Computed properties of LaYMgGa (P4mm)

This crystal was built from LaYAgAl (P4mm) by replacing Ag by Mg, then replacing Al by Ga.

We optimised the atoms and lattice with plane-wave r2SCAN in VASP, keeping the symmetry. We then ran the hybrid HSE06 (VASP) on the result. For comparison we relaxed it with PBEsol (VASP) and the machine-learned potential PET-OMat-S.

Computing times, on virtual CPUs of a shared Intel Xeon server
Method | k-points | One run
r2SCAN (VASP) | 10×10×5 | not given
r2SCAN (GPAW) | 10×10×5 | 91 s on 4 CPUs
PBEsol (VASP) | 10×10×5 | not given
TASK (VASP) | 10×10×5 | not given
revTPSS (VASP) | 10×10×5 | not given
HSE06 (VASP) | 10×10×6 | not given
PET-OMat-S | n/a | under 1 s on 1 CPU
One run is the wall time to compute the 4-atom cell from scratch, at fixed geometry with those k-points, plus any analysis of its bands, orbitals and charges, which differs between methods. HSE06 (VASP) takes its exact exchange from every second k-point along each axis.

HSE06 tends to make a metal's bands too wide and its moments too large, so a GGA is often nearer to measurement. The density of states is a broadened average over interpolated bands, and can be 20% or more from the value at the Fermi level itself. The k-mesh alone can make changes of about 3% in the density of states, so its trend here is hardly resolved.

data_LaYMgGa
_symmetry_space_group_name_H-M 'P4mm'
_symmetry_Int_Tables_number 99
_cell_length_a 3.74
_cell_length_b 3.74
_cell_length_c 7.721
_cell_angle_alpha 90
_cell_angle_beta 90
_cell_angle_gamma 90
loop_
_atom_site_label
_atom_site_fract_x
_atom_site_fract_y
_atom_site_fract_z
Ga1 0.5 0.5 0.2642
Y1 0 0 0.4695
Mg1 0.5 0.5 0.7187
La1 0 0 0.0116

At 0 K, PET-OMat-S finds no imaginary vibration in a supercell of 16 atoms.

Property | r2SCAN | HSE06 | PBEsol | PET-OMat-S
Formation energy (eV/atom) | −0.401 | n/a | −0.352 | −0.351
Volume per atom (Å³) | 26.99 | n/a | 25.88 | 27.02
Bulk modulus (GPa) | n/a | n/a | n/a | 42
Density of states within 0.4 eV of E_F (states/eV per atom) | 0.71 | 0.54 | 0.81 | n/a

It has no band gap in r2SCAN, and the states at the Fermi level are mainly Y d and La d. It has none in HSE06 either.